Relaxed structures: In2B2PAs3

Biaxial strain was applied to In2B2PAs3 in the (010) plane. Positive strain is tensile. Indices refer to the conventional cell of the ordered crystal (Cm). The atoms and the rest of the lattice relaxed, so that the only stress is the imposed one.

In2B2PAs3 (Cm), relaxed in r2SCAN (VASP):
{"group": "Cm", "cell": {"a": 13.729, "b": 3.756, "c": 6.755, "beta": 115.21}, "sites": [["As", "2a", 0.0209, 0, 0.7403], ["As", "2a", 0.2477, 0.5, 0.0494], ["As", "2a", 0.2514, 0, 0.623], ["B", "2a", 0.0667, 0.5, 0.9185], ["B", "2a", 0.3119, 0, 0.9603], ["In", "2a", 0.0494, 0, 0.3796], ["In", "2a", 0.3215, 0.5, 0.4743], ["P", "2a", 0.4804, 0, 0.1045]]}

In2B2PAs3 (Cm), relaxed in PBEsol (VASP):
{"group": "Cm", "cell": {"a": 13.552, "b": 3.735, "c": 6.737, "beta": 114.78}, "sites": [["As", "2a", 0.2489, 0.5, 0.3777], ["As", "2a", 0.2523, 0, 0.9535], ["As", "2a", 0.4782, 0.5, 0.2535], ["B", "2a", 0.1881, 0.5, 0.0404], ["B", "2a", 0.4321, 0, 0.0785], ["In", "2a", 0.1777, 0, 0.5295], ["In", "2a", 0.4526, 0.5, 0.6203], ["P", "2a", 0.02, 0.5, 0.8964]]}

In2B2PAs3 (Cm), relaxed in GAM (VASP):
{"group": "Cm", "cell": {"a": 13.833, "b": 3.795, "c": 6.837, "beta": 115.25}, "sites": [["As", "2a", 0.0222, 0, 0.7445], ["As", "2a", 0.2481, 0.5, 0.0478], ["As", "2a", 0.2513, 0, 0.6245], ["B", "2a", 0.0666, 0.5, 0.9198], ["B", "2a", 0.3127, 0, 0.96], ["In", "2a", 0.0475, 0, 0.3753], ["In", "2a", 0.3218, 0.5, 0.4766], ["P", "2a", 0.4799, 0, 0.1014]]}

In2B2PAs3 (Cm), -1.5% biaxial strain in the (010) plane, relaxed in r2SCAN (VASP):
{"group": "Cm", "cell": {"a": 13.524, "b": 3.797, "c": 6.653, "beta": 115.21}, "sites": [["As", "2a", 0.2484, 0.5, 0.38], ["As", "2a", 0.2524, 0, 0.9537], ["As", "2a", 0.4788, 0.5, 0.2549], ["B", "2a", 0.1877, 0.5, 0.0405], ["B", "2a", 0.4318, 0, 0.0794], ["In", "2a", 0.1792, 0, 0.527], ["In", "2a", 0.4525, 0.5, 0.6211], ["P", "2a", 0.019, 0.5, 0.8934]]}

In2B2PAs3 (Cm), -1.5% biaxial strain in the (010) plane, relaxed in PBEsol (VASP):
{"group": "Cm", "cell": {"a": 13.349, "b": 3.785, "c": 6.636, "beta": 114.78}, "sites": [["As", "2a", 0.0224, 0, 0.7524], ["As", "2a", 0.2478, 0.5, 0.0428], ["As", "2a", 0.2513, 0, 0.619], ["B", "2a", 0.0692, 0.5, 0.9236], ["B", "2a", 0.3119, 0, 0.9586], ["In", "2a", 0.0452, 0, 0.3787], ["In", "2a", 0.3217, 0.5, 0.4691], ["P", "2a", 0.4804, 0, 0.1059]]}

In2B2PAs3 (Cm), -1.5% biaxial strain in the (010) plane, relaxed in GAM (VASP):
{"group": "Cm", "cell": {"a": 13.626, "b": 3.83, "c": 6.735, "beta": 115.25}, "sites": [["As", "2a", 0.023, 0, 0.7488], ["As", "2a", 0.2477, 0.5, 0.0453], ["As", "2a", 0.2514, 0, 0.6215], ["B", "2a", 0.068, 0.5, 0.9219], ["B", "2a", 0.3125, 0, 0.9592], ["In", "2a", 0.0458, 0, 0.3744], ["In", "2a", 0.3215, 0.5, 0.4756], ["P", "2a", 0.4801, 0, 0.1033]]}

In2B2PAs3 (Cm), -0.75% biaxial strain in the (010) plane, relaxed in r2SCAN (VASP):
{"group": "Cm", "cell": {"a": 13.627, "b": 3.775, "c": 6.704, "beta": 115.21}, "sites": [["As", "2a", 0.0211, 0, 0.7425], ["As", "2a", 0.2476, 0.5, 0.048], ["As", "2a", 0.2515, 0, 0.6215], ["B", "2a", 0.0674, 0.5, 0.9195], ["B", "2a", 0.312, 0, 0.96], ["In", "2a", 0.0485, 0, 0.3792], ["In", "2a", 0.3212, 0.5, 0.4738], ["P", "2a", 0.4806, 0, 0.1055]]}

In2B2PAs3 (Cm), -0.75% biaxial strain in the (010) plane, relaxed in PBEsol (VASP):
{"group": "Cm", "cell": {"a": 13.451, "b": 3.757, "c": 6.686, "beta": 114.78}, "sites": [["As", "2a", 0.0219, 0, 0.749], ["As", "2a", 0.2477, 0.5, 0.0447], ["As", "2a", 0.2512, 0, 0.6208], ["B", "2a", 0.0686, 0.5, 0.9224], ["B", "2a", 0.312, 0, 0.9591], ["In", "2a", 0.0464, 0, 0.3794], ["In", "2a", 0.3219, 0.5, 0.4697], ["P", "2a", 0.4803, 0, 0.1048]]}

In2B2PAs3 (Cm), -0.75% biaxial strain in the (010) plane, relaxed in GAM (VASP):
{"group": "Cm", "cell": {"a": 13.729, "b": 3.811, "c": 6.786, "beta": 115.25}, "sites": [["As", "2a", 0.2487, 0.5, 0.3769], ["As", "2a", 0.2521, 0, 0.9533], ["As", "2a", 0.4775, 0.5, 0.2535], ["B", "2a", 0.1874, 0.5, 0.0404], ["B", "2a", 0.4327, 0, 0.0792], ["In", "2a", 0.1784, 0, 0.5239], ["In", "2a", 0.4533, 0.5, 0.6251], ["P", "2a", 0.0199, 0.5, 0.8977]]}

In2B2PAs3 (Cm), +0.75% biaxial strain in the (010) plane, relaxed in r2SCAN (VASP):
{"group": "Cm", "cell": {"a": 13.833, "b": 3.739, "c": 6.805, "beta": 115.21}, "sites": [["As", "2a", 0.0208, 0, 0.7384], ["As", "2a", 0.2478, 0.5, 0.0506], ["As", "2a", 0.2514, 0, 0.6242], ["B", "2a", 0.066, 0.5, 0.9174], ["B", "2a", 0.3118, 0, 0.9607], ["In", "2a", 0.0502, 0, 0.3801], ["In", "2a", 0.3218, 0.5, 0.4749], ["P", "2a", 0.4803, 0, 0.1037]]}

In2B2PAs3 (Cm), +0.75% biaxial strain in the (010) plane, relaxed in PBEsol (VASP):
{"group": "Cm", "cell": {"a": 13.654, "b": 3.717, "c": 6.787, "beta": 114.78}, "sites": [["As", "2a", 0.0216, 0, 0.7442], ["As", "2a", 0.2477, 0.5, 0.0479], ["As", "2a", 0.251, 0, 0.6238], ["B", "2a", 0.0673, 0.5, 0.9204], ["B", "2a", 0.3118, 0, 0.9601], ["In", "2a", 0.0482, 0, 0.3799], ["In", "2a", 0.3225, 0.5, 0.4713], ["P", "2a", 0.4798, 0, 0.1025]]}

In2B2PAs3 (Cm), +0.75% biaxial strain in the (010) plane, relaxed in GAM (VASP):
{"group": "Cm", "cell": {"a": 13.937, "b": 3.78, "c": 6.888, "beta": 115.25}, "sites": [["As", "2a", 0.2488, 0.5, 0.3741], ["As", "2a", 0.2517, 0, 0.9511], ["As", "2a", 0.4781, 0.5, 0.2572], ["B", "2a", 0.1872, 0.5, 0.0397], ["B", "2a", 0.4343, 0, 0.0812], ["In", "2a", 0.1781, 0, 0.5228], ["In", "2a", 0.4518, 0.5, 0.6244], ["P", "2a", 0.0201, 0.5, 0.8994]]}

In2B2PAs3 (Cm), +1.5% biaxial strain in the (010) plane, relaxed in r2SCAN (VASP):
{"group": "Cm", "cell": {"a": 13.936, "b": 3.724, "c": 6.856, "beta": 115.21}, "sites": [["As", "2a", 0.0206, 0, 0.7367], ["As", "2a", 0.248, 0.5, 0.0516], ["As", "2a", 0.2514, 0, 0.6255], ["B", "2a", 0.0651, 0.5, 0.9163], ["B", "2a", 0.3117, 0, 0.961], ["In", "2a", 0.051, 0, 0.3805], ["In", "2a", 0.322, 0.5, 0.4754], ["P", "2a", 0.4802, 0, 0.103]]}

In2B2PAs3 (Cm), +1.5% biaxial strain in the (010) plane, relaxed in PBEsol (VASP):
{"group": "Cm", "cell": {"a": 13.756, "b": 3.699, "c": 6.838, "beta": 114.78}, "sites": [["As", "2a", 0.0214, 0, 0.7422], ["As", "2a", 0.2478, 0.5, 0.0491], ["As", "2a", 0.2509, 0, 0.6252], ["B", "2a", 0.0666, 0.5, 0.9193], ["B", "2a", 0.3118, 0, 0.9605], ["In", "2a", 0.049, 0, 0.3802], ["In", "2a", 0.3227, 0.5, 0.4719], ["P", "2a", 0.4797, 0, 0.1016]]}

In2B2PAs3 (Cm), +1.5% biaxial strain in the (010) plane, relaxed in GAM (VASP):
{"group": "Cm", "cell": {"a": 14.041, "b": 3.766, "c": 6.94, "beta": 115.25}, "sites": [["As", "2a", 0.2488, 0.5, 0.3728], ["As", "2a", 0.2513, 0, 0.9504], ["As", "2a", 0.4784, 0.5, 0.2587], ["B", "2a", 0.187, 0.5, 0.0393], ["B", "2a", 0.4352, 0, 0.0823], ["In", "2a", 0.178, 0, 0.5225], ["In", "2a", 0.4511, 0.5, 0.624], ["P", "2a", 0.0202, 0.5, 0.9001]]}

In2B2PAs3 (Cm), +1.5% biaxial strain in the (010) plane, other dimensions held, relaxed in r2SCAN (VASP):
{"group": "Cm", "cell": {"a": 13.936, "b": 3.756, "c": 6.856, "beta": 115.21}, "sites": [["As", "2a", 0.0205, 0, 0.7372], ["As", "2a", 0.248, 0.5, 0.0512], ["As", "2a", 0.2515, 0, 0.6248], ["B", "2a", 0.0654, 0.5, 0.9165], ["B", "2a", 0.3119, 0, 0.9607], ["In", "2a", 0.0506, 0, 0.3802], ["In", "2a", 0.3216, 0.5, 0.4758], ["P", "2a", 0.4805, 0, 0.1037]]}

In2B2PAs3 (Cm), +1.5% biaxial strain in the (010) plane, other dimensions held, relaxed in PBEsol (VASP):
{"group": "Cm", "cell": {"a": 13.756, "b": 3.735, "c": 6.838, "beta": 114.78}, "sites": [["As", "2a", 0.2488, 0.5, 0.3754], ["As", "2a", 0.2522, 0, 0.9513], ["As", "2a", 0.4786, 0.5, 0.2573], ["B", "2a", 0.1881, 0.5, 0.0398], ["B", "2a", 0.4333, 0, 0.0807], ["In", "2a", 0.1776, 0, 0.5275], ["In", "2a", 0.4513, 0.5, 0.6203], ["P", "2a", 0.02, 0.5, 0.8978]]}

In2B2PAs3 (Cm), +1.5% biaxial strain in the (010) plane, other dimensions held, relaxed in GAM (VASP):
{"group": "Cm", "cell": {"a": 14.041, "b": 3.795, "c": 6.94, "beta": 115.25}, "sites": [["As", "2a", 0.0216, 0, 0.7417], ["As", "2a", 0.2486, 0.5, 0.0494], ["As", "2a", 0.2514, 0, 0.6267], ["B", "2a", 0.0649, 0.5, 0.9179], ["B", "2a", 0.3131, 0, 0.9604], ["In", "2a", 0.0487, 0, 0.3755], ["In", "2a", 0.3218, 0.5, 0.478], ["P", "2a", 0.48, 0, 0.1003]]}
